Relaxed structures: MnFe3

The crystal structure of MnFe3 was changed from C2/m to P4/mmm or P-6m2. The composition was held, and the atoms and the lattice relaxed within each structure's symmetry.

MnFe3 (C2/m), relaxed in r2SCAN (VASP):
{"group": "C2/m", "cell": {"a": 8.034, "b": 2.421, "c": 4.194, "beta": 100.07}, "sites": [["Fe", "2d", 0, 0.5, 0.5], ["Fe", "4i", 0.2492, 0, 0.7491], ["Mn", "2a", 0, 0, 0]]}

MnFe3 (C2/m), relaxed in PBE (SIESTA):
{"group": "C2/m", "cell": {"a": 8.105, "b": 2.441, "c": 4.244, "beta": 99.73}, "sites": [["Fe", "2d", 0, 0.5, 0.5], ["Fe", "4i", 0.2491, 0, 0.748], ["Mn", "2a", 0, 0, 0]]}
